Relaxed structures: Ge2Si5

One point defect at a time was put into Ge2Si5: Si vacancy (site 3 of 10); Si vacancy (site 6 of 10); Ge vacancy (site 4 of 4). The perfect cell has 42 atoms. Its lattice was held, and the atoms relaxed.

Ge2Si5 (Cm), relaxed in PBEsol (VASP):
{"group": "Cm", "cell": {"a": 6.73, "b": 3.886, "c": 22.303, "beta": 95.77}, "sites": [["Ge", "2a", 0.0364, 0.5, 0.6091], ["Ge", "2a", 0.1066, 0, 0.3198], ["Ge", "2a", 0.4647, 0.5, 0.894], ["Ge", "2a", 0.4995, 0, 0.4986], ["Si", "2a", 0.0705, 0, 0.2116], ["Si", "2a", 0.1436, 0.5, 0.9307], ["Si", "2a", 0.1788, 0.5, 0.0365], ["Si", "2a", 0.2152, 0, 0.6455], ["Si", "2a", 0.2505, 0, 0.7514], ["Si", "2a", 0.2855, 0.5, 0.3565], ["Si", "2a", 0.3207, 0.5, 0.4621], ["Si", "2a", 0.357, 0, 0.0711], ["Si", "2a", 0.3924, 0, 0.1772], ["Si", "2a", 0.4287, 0.5, 0.7858]]}

A neutral Si vacancy (site 3 of 10) in Ge2Si5 (Cm), 42-atom cell, relaxed in PBEsol (VASP):
41
Lattice="-5.8285 -3.3651 0 0 -6.7302 0 1.9428 1.1217 22.1899" pbc="T T T"
Si -3.881 -8.924 0.708
Si -1.977 -5.628 0.713
Si 0.045 -2.264 0.708
Si -3.882 -4.463 1.506
Si -0.012 -4.494 1.508
Si -1.921 -1.13 1.506
Si -3.884 -4.47 3.893
Si -0.009 -4.492 3.894
Si -1.928 -1.129 3.893
Si -3.882 -6.728 4.658
Si 0.001 -6.728 4.694
Si -1.94 -3.365 4.694
Ge -3.883 -6.728 7.098
Ge -0.001 -6.728 7.121
Ge -1.942 -3.367 7.121
Si -3.885 -8.969 7.958
Si -1.945 -5.61 7.973
Si 0.004 -2.245 7.958
Si -3.888 -8.972 10.325
Si -1.946 -5.61 10.345
Si 0 -2.246 10.325
Ge -3.895 -4.483 11.179
Ge 0.004 -4.485 11.178
Ge -1.944 -1.132 11.179
Ge -3.904 -4.48 13.662
Ge 0.01 -4.481 13.661
Ge -1.946 -1.141 13.662
Si -3.863 -6.717 14.506
Si -0.031 -6.716 14.51
Si -1.946 -3.399 14.51
Si -3.879 -6.726 16.882
Si -0.015 -6.725 16.887
Si -1.946 -3.381 16.887
Si -3.888 -2.245 17.58
Si -0.003 -2.245 17.58
Ge -1.949 -5.612 17.945
Ge -3.886 -2.243 19.985
Ge 0 -2.244 19.985
Si -1.942 -7.496 20.508
Si -3.577 -4.664 20.508
Si -0.302 -4.661 20.518

A neutral Si vacancy (site 6 of 10) in Ge2Si5 (Cm), 42-atom cell, relaxed in PBEsol (VASP):
41
Lattice="-5.8285 -3.3651 0 0 -6.7302 0 1.9428 1.1217 22.1899" pbc="T T T"
Si -3.888 -8.973 0.875
Si -1.946 -5.61 0.908
Si -0.001 -2.246 0.875
Si -3.9 -4.48 1.683
Si 0.008 -4.482 1.683
Si -1.944 -1.137 1.683
Si -3.908 -4.478 4.075
Si 0.013 -4.479 4.075
Si -1.946 -1.145 4.075
Si -3.849 -6.709 4.871
Si -0.046 -6.708 4.874
Si -1.947 -3.416 4.874
Ge -3.646 -6.592 7.33
Ge -0.242 -6.591 7.335
Ge -1.943 -3.644 7.335
Si -3.886 -8.973 7.888
Si 0.001 -2.244 7.888
Si -1.939 -5.606 9.574
Si -3.884 -2.242 10.207
Si 0.002 -2.243 10.207
Ge -1.941 -7.737 10.874
Ge -3.785 -4.542 10.874
Ge -0.095 -4.542 10.878
Ge -1.939 -7.806 13.372
Ge -3.844 -4.507 13.372
Ge -0.033 -4.506 13.375
Si -3.901 -6.739 14.231
Si -1.94 -3.339 14.229
Si 0.024 -0.01 14.229
Si -3.893 -6.735 16.614
Si -1.943 -3.353 16.612
Si 0.011 -0.006 16.612
Si -3.886 -8.972 17.419
Si -1.94 -5.607 17.392
Si 0.001 -2.245 17.419
Ge -1.941 -5.607 19.833
Ge -3.89 -8.972 19.851
Ge -0.001 -2.247 19.851
Si -1.944 -7.85 20.688
Si -3.884 -4.489 20.688
Si -0.003 -4.488 20.71

A neutral Ge vacancy (site 4 of 4) in Ge2Si5 (Cm), 42-atom cell, relaxed in PBEsol (VASP):
41
Lattice="-5.8284 -3.3652 0 -0.0001 -6.7303 0.0001 1.9431 1.1213 22.1899" pbc="T T T"
Si -1.947 -5.718 0.896
Si -3.892 -2.355 0.895
Si -0.005 -2.406 0.907
Si -3.913 -4.606 1.654
Si -1.927 -1.24 1.651
Si -0.005 -4.664 1.767
Si -3.927 -4.681 4.023
Si -1.912 -1.316 4.021
Si -0.005 -4.768 4.2
Si -3.861 -6.921 4.761
Si -1.977 -3.556 4.76
Si -0.006 -0.342 5.09
Ge -3.802 -6.589 7.141
Ge -2.028 -3.224 7.139
Si -0.001 -1.721 7.457
Si -4.213 -8.917 7.829
Si -1.617 -5.552 7.827
Si -0.001 -1.972 9.944
Si -3.912 -8.806 10.155
Si -1.919 -5.44 10.153
Ge -1.93 -7.689 10.943
Ge -3.901 -4.325 10.943
Ge -0.001 -4.241 10.916
Ge -1.941 -7.787 13.431
Ge -3.891 -4.425 13.431
Ge -0.002 -4.368 13.416
Si -0.001 -6.642 14.236
Si -3.88 -6.665 14.279
Si -1.953 -3.297 14.274
Si -0.002 -6.71 16.627
Si -3.884 -6.723 16.658
Si -1.951 -3.355 16.651
Si -3.891 -8.975 17.449
Si -1.941 -5.605 17.435
Si -0.005 -2.234 17.421
Ge -1.941 -5.665 19.864
Ge -3.892 -2.311 19.887
Ge -0.008 -2.296 19.854
Si -3.89 -4.575 20.716
Si -0.004 -4.542 20.709
Si -1.948 -1.181 20.707
